IrSbSe (Pmn21)

IrSbSe was built from PtSbSe (Pmn21) by replacing Pt by Ir.

r2SCAN: meta-GGA DFT (our DFT code), gave the structure
HSE06: hybrid DFT (VASP), at the r2SCAN geometry
PBEsol: plane-wave DFT (our DFT code), relaxed for itself
PET-MAD-S 1.6: machine-learned potential, relaxed for itself

Computing times, on virtual CPUs of a shared Intel Xeon server
Method | k-points | One run
r2SCAN (our DFT code) | 10×8×7 | 3.8 min on 1 CPU
PBEsol (our DFT code) | 10×8×7 | 3.8 min on 1 CPU
LAK (VASP) | 10×8×7 | not given
HSE06 (VASP) | 6×4×4 | not given
PET-MAD-S 1.6 | n/a | under 1 s on 1 CPU
One run is the wall time to compute the 6-atom cell from scratch, at fixed geometry with those k-points, plus any analysis of its bands, orbitals and charges, which differs between methods.

Spin-orbit coupling is left out of the properties listed below, though the crystal holds Ir and Sb.

The crystal is orthorhombic (Pmn21). Its primitive cell in fractional coordinates:
a, b, c = 3.942, 5.12, 6.221 Å; α, β, γ = 90°, 90°, 90°
Se 0 0.4554 0.6285
Se 0.5 0.5446 0.1285
Sb 0 0.0331 0.3738
Sb 0.5 0.9669 0.8738
Ir 0 0.2567 0.0022
Ir 0.5 0.7433 0.5022

Property | Method and value
Band gap (eV) | r2SCAN gives 0.39, HSE06 gives 0.84, PBEsol gives 0.15
Formation energy (eV/atom) | r2SCAN gives −0.524, PBEsol gives −0.444, PET-MAD-S 1.6 gives −0.533
Volume per atom (Å³) | r2SCAN gives 20.92, PBEsol gives 20.52, PET-MAD-S 1.6 gives 21.07
Bulk modulus (GPa) | PBEsol gives 141, PET-MAD-S 1.6 gives 123
Harmonic-mean electron mass (m_e) | r2SCAN gives 0.407
Harmonic-mean hole mass (m_e) | r2SCAN gives 0.37
Shear modulus (GPa) | PBEsol gives 75, PET-MAD-S 1.6 gives 71
Debye temperature from elasticity (K) | PBEsol gives 321, PET-MAD-S 1.6 gives 315

In r2SCAN the gap is indirect; the valence edge is mainly Se p and Ir d; the conduction edge is mainly Ir d.

At 0 K, PBEsol finds no imaginary vibration at the zone centre.